Computed properties of RbNaHgF6 (P312)

This crystal was modelled from CsNaHgF6 (P312) by replacing Cs by Rb.

Method
Structure relaxed by r2SCAN in our DFT code. Relaxed separately: the hybrid HSE06 (our DFT code), the machine-learned potential SevenNet-0 and SOGGA (VASP).

Computing times, on virtual CPUs of a shared AMD EPYC server
Method | k-points | One run
r2SCAN (our DFT code) | 6×6×5 | 44 s on 1 CPU
SOGGA (VASP) | 6×6×5 | not given
r2SCAN+SOC (our DFT code) | 6×6×5 | 68 s on 1 CPU
HSE06 (our DFT code) | 6×6×5 | 63 s on 4 CPUs
HISS+SOC (our DFT code) | 6×6×5 | 2.1 min on 16 CPUs
SevenNet-0 | n/a | under 1 s on 1 CPU
One run is the wall time to compute the 9-atom cell from scratch, at fixed geometry with those k-points, plus any analysis of its bands, orbitals and charges, which differs between methods.

HSE06 tends to make a metal's bands too wide and its moments too large, so a GGA is often nearer to measurement. SOGGA is a GGA for solids, which keeps the gradient expansion to second order. The density of states is a broadened average over interpolated bands, and can be 20% or more from the value at the Fermi level itself.

Structure
data_RbNaHgF6
_symmetry_space_group_name_H-M 'P312'
_symmetry_Int_Tables_number 149
_cell_length_a 5.832
_cell_length_b 5.832
_cell_length_c 5.913
_cell_angle_alpha 90
_cell_angle_beta 90
_cell_angle_gamma 120
loop_
_atom_site_label
_atom_site_fract_x
_atom_site_fract_y
_atom_site_fract_z
F1 0.6453 0.0274 0.3036
Na1 0.3333 0.6667 0.5
Rb1 0 0 0
Hg1 0.6667 0.3333 0.5

Stability
At 0 K, r2SCAN finds it unstable, with imaginary vibration at the zone centre (down to 108i cm⁻¹), though PBEsol in the program VASP finds no imaginary vibration at the zone centre.

Properties
Property | r2SCAN | HSE06 | SevenNet-0 | SOGGA
Formation energy (eV/atom) | −1.878 | −1.654 | −1.731 | −1.715
Volume per atom (Å³) | 19.35 | 19.88 | 20.86 | 19.36
Density of states at E_F (states/eV per atom) | 1.22 | 1.19 | n/a | 1.22
Highest phonon at Γ (cm⁻¹) | 452 | n/a | 333 | n/a

It has no band gap in r2SCAN, and the states at the Fermi level are mainly F p and Hg d. It has none in HSE06 either.